Relaxed structures: MgGa2Al2

Films of MgGa2Al2 with (100) faces were cut to different thicknesses. Each has the bulk's composition, and bare surfaces. Indices refer to the conventional cell of the ordered crystal (I4/mmm). The in-plane lattice was held at the bulk's, and all atoms relaxed.

MgGa2Al2 (I4/mmm), relaxed in PBEsol:
{"group": "I4/mmm", "cell": {"a": 4.104, "c": 11.053}, "sites": [["Al", "4d", 0, 0.5, 0.25], ["Ga", "4e", 0, 0, 0.3919], ["Mg", "2a", 0, 0, 0]]}

MgGa2Al2 (I4/mmm), relaxed in r2SCAN+SOC:
{"group": "I4/mmm", "cell": {"a": 4.106, "c": 11.024}, "sites": [["Al", "4d", 0, 0.5, 0.25], ["Ga", "4e", 0, 0, 0.3915], ["Mg", "2a", 0, 0, 0]]}

The (100) surface of MgGa2Al2 (I4/mmm), 4.1 Å film, relaxed in r2SCAN:
10
Lattice="11.0262 0 0 0 4.1057 0 0 0 15.0518" pbc="T T F"
Ga 1.269 2.053 6.299
Ga 9.757 2.053 6.299
Al 2.798 0 6.548
Al 8.228 0 6.548
Mg 5.513 2.053 7.157
Mg 0 0 7.895
Al 2.715 2.053 8.504
Al 8.311 2.053 8.504
Ga 4.244 0 8.753
Ga 6.782 0 8.753

The (100) surface of MgGa2Al2 (I4/mmm), 4.1 Å film, relaxed in PBEsol:
10
Lattice="11.0531 0 0 0 4.1036 0 0 0 15.0518" pbc="T T F"
Ga 1.274 2.052 6.279
Ga 9.779 2.052 6.279
Al 2.823 0 6.545
Al 8.23 0 6.545
Mg 5.527 2.052 7.138
Mg 0 0 7.914
Al 2.703 2.052 8.507
Al 8.35 2.052 8.507
Ga 4.253 0 8.773
Ga 6.801 0 8.773

The (100) surface of MgGa2Al2 (I4/mmm), 4.1 Å film, relaxed in r2SCAN+SOC:
10
Lattice="11.025 0 0 0 4.1056 0 0 0 15.0518" pbc="T T F"
Ga 1.269 2.053 6.301
Ga 9.756 2.053 6.301
Al 2.798 0 6.546
Al 8.227 0 6.546
Mg 5.513 2.053 7.156
Mg 0 0 7.896
Al 2.714 2.053 8.505
Al 8.311 2.053 8.505
Ga 4.244 0 8.751
Ga 6.781 0 8.751

The (100) surface of MgGa2Al2 (I4/mmm), 6.2 Å film, relaxed in r2SCAN:
15
Lattice="11.0262 0 0 0 4.1057 0 0 0 17.1035" pbc="T T F"
Ga 1.221 2.053 6.318
Ga 9.806 2.053 6.318
Al 2.756 0 6.447
Al 8.27 0 6.447
Mg 5.513 2.053 6.863
Mg 0 0 8.552
Ga 4.28 0 8.552
Ga 6.747 0 8.552
Al 2.581 2.053 8.552
Al 8.445 2.053 8.552
Mg 5.513 2.053 10.241
Al 2.756 0 10.657
Al 8.27 0 10.657
Ga 1.221 2.053 10.785
Ga 9.806 2.053 10.785

The (100) surface of MgGa2Al2 (I4/mmm), 6.2 Å film, relaxed in PBEsol:
15
Lattice="11.0531 0 0 0 4.1036 0 0 0 17.1035" pbc="T T F"
Ga 1.223 2.052 6.336
Ga 9.83 2.052 6.336
Al 2.787 0 6.439
Al 8.267 0 6.439
Mg 5.527 2.052 6.833
Mg 0 0 8.552
Ga 4.3 0 8.552
Ga 6.754 0 8.552
Al 2.612 2.052 8.552
Al 8.441 2.052 8.552
Mg 5.527 2.052 10.271
Al 2.787 0 10.665
Al 8.267 0 10.665
Ga 1.223 2.052 10.767
Ga 9.83 2.052 10.767

The (100) surface of MgGa2Al2 (I4/mmm), 6.2 Å film, relaxed in r2SCAN+SOC:
15
Lattice="11.025 0 0 0 4.1056 0 0 0 17.1035" pbc="T T F"
Ga 1.22 2.053 6.32
Ga 9.805 2.053 6.32
Al 2.755 0 6.447
Al 8.27 0 6.447
Mg 5.513 2.053 6.861
Mg 0 0 8.552
Ga 4.279 0 8.552
Ga 6.746 0 8.552
Al 2.582 2.053 8.552
Al 8.443 2.053 8.552
Mg 5.513 2.053 10.243
Al 2.755 0 10.657
Al 8.27 0 10.657
Ga 1.22 2.053 10.784
Ga 9.805 2.053 10.784

The (100) surface of MgGa2Al2 (I4/mmm), 8.2 Å film, relaxed in r2SCAN:
20
Lattice="11.0262 0 0 0 4.1057 0 0 0 19.1553" pbc="T T F"
Ga 1.233 2.053 6.288
Ga 9.793 2.053 6.288
Al 2.763 0 6.437
Al 8.263 0 6.437
Mg 5.513 2.053 6.869
Mg 0 0 8.277
Al 2.674 2.053 8.477
Al 8.352 2.053 8.477
Ga 4.293 0 8.552
Ga 6.733 0 8.552
Ga 1.22 2.053 10.603
Ga 9.807 2.053 10.603
Al 2.839 0 10.679
Al 8.187 0 10.679
Mg 5.513 2.053 10.878
Mg 0 0 12.287
Al 2.75 2.053 12.719
Al 8.277 2.053 12.719
Ga 4.28 0 12.867
Ga 6.746 0 12.867

The (100) surface of MgGa2Al2 (I4/mmm), 8.2 Å film, relaxed in PBEsol:
20
Lattice="11.0531 0 0 0 4.1036 0 0 0 19.1553" pbc="T T F"
Ga 1.234 2.052 6.309
Ga 9.819 2.052 6.309
Al 2.785 0 6.438
Al 8.268 0 6.438
Mg 5.527 2.052 6.83
Mg 0 0 8.362
Al 2.698 2.052 8.487
Al 8.355 2.052 8.487
Ga 4.311 0 8.558
Ga 6.742 0 8.558
Ga 1.215 2.052 10.597
Ga 9.838 2.052 10.597
Al 2.829 0 10.668
Al 8.224 0 10.668
Mg 5.527 2.052 10.793
Mg 0 0 12.325
Al 2.742 2.052 12.717
Al 8.311 2.052 12.717
Ga 4.292 0 12.847
Ga 6.761 0 12.847

The (100) surface of MgGa2Al2 (I4/mmm), 8.2 Å film, relaxed in r2SCAN+SOC:
20
Lattice="11.025 0 0 0 4.1056 0 0 0 19.1553" pbc="T T F"
Ga 1.233 2.053 6.289
Ga 9.792 2.053 6.289
Al 2.761 0 6.437
Al 8.264 0 6.437
Mg 5.513 2.053 6.872
Mg 0 0 8.275
Al 2.674 2.053 8.477
Al 8.351 2.053 8.477
Ga 4.293 0 8.551
Ga 6.732 0 8.551
Ga 1.22 2.053 10.604
Ga 9.805 2.053 10.604
Al 2.839 0 10.678
Al 8.186 0 10.678
Mg 5.513 2.053 10.88
Mg 0 0 12.283
Al 2.752 2.053 12.718
Al 8.273 2.053 12.718
Ga 4.28 0 12.867
Ga 6.745 0 12.867

The (100) surface of MgGa2Al2 (I4/mmm), 10.3 Å film, relaxed in r2SCAN:
25
Lattice="11.0262 0 0 0 4.1057 0 0 0 21.2071" pbc="T T F"
Ga 1.229 2.053 6.304
Ga 9.797 2.053 6.304
Al 2.772 0 6.408
Al 8.254 0 6.408
Mg 5.513 2.053 6.8
Mg 0 0 8.263
Ga 4.293 0 8.525
Ga 6.734 0 8.525
Al 2.652 2.053 8.483
Al 8.374 2.053 8.483
Al 2.734 0 10.604
Al 8.292 0 10.604
Ga 1.192 2.053 10.604
Mg 5.513 2.053 10.604
Ga 9.834 2.053 10.604
Ga 4.293 0 12.682
Ga 6.734 0 12.682
Al 2.652 2.053 12.724
Al 8.374 2.053 12.724
Mg 0 0 12.944
Mg 5.513 2.053 14.407
Al 2.772 0 14.799
Al 8.254 0 14.799
Ga 1.229 2.053 14.903
Ga 9.797 2.053 14.903

The (100) surface of MgGa2Al2 (I4/mmm), 10.3 Å film, relaxed in PBEsol:
25
Lattice="11.0531 0 0 0 4.1036 0 0 0 21.2071" pbc="T T F"
Al 2.807 0 6.43
Al 8.246 0 6.43
Ga 1.23 2.052 6.372
Ga 9.823 2.052 6.372
Mg 5.527 2.052 6.758
Mg 0 0 8.402
Ga 4.314 0 8.548
Ga 6.739 0 8.548
Al 2.698 2.052 8.508
Al 8.356 2.052 8.508
Al 2.724 0 10.604
Al 8.33 0 10.604
Ga 1.186 2.052 10.604
Mg 5.527 2.052 10.604
Ga 9.867 2.052 10.604
Ga 4.314 0 12.659
Ga 6.739 0 12.659
Al 2.698 2.052 12.7
Al 8.356 2.052 12.7
Mg 0 0 12.805
Mg 5.527 2.052 14.449
Al 2.807 0 14.777
Al 8.246 0 14.777
Ga 1.23 2.052 14.836
Ga 9.823 2.052 14.836

The (100) surface of MgGa2Al2 (I4/mmm), 10.3 Å film, relaxed in r2SCAN+SOC:
25
Lattice="11.025 0 0 0 4.1056 0 0 0 21.2071" pbc="T T F"
Ga 1.229 2.053 6.307
Ga 9.796 2.053 6.307
Al 2.772 0 6.41
Al 8.253 0 6.41
Mg 5.513 2.053 6.8
Mg 0 0 8.268
Ga 4.292 0 8.526
Ga 6.733 0 8.526
Al 2.653 2.053 8.484
Al 8.372 2.053 8.484
Al 2.733 0 10.604
Al 8.292 0 10.604
Ga 1.192 2.053 10.604
Mg 5.513 2.053 10.604
Ga 9.833 2.053 10.604
Ga 4.292 0 12.681
Ga 6.733 0 12.681
Al 2.653 2.053 12.723
Al 8.372 2.053 12.723
Mg 0 0 12.939
Mg 5.513 2.053 14.407
Al 2.772 0 14.797
Al 8.253 0 14.797
Ga 1.229 2.053 14.9
Ga 9.796 2.053 14.9
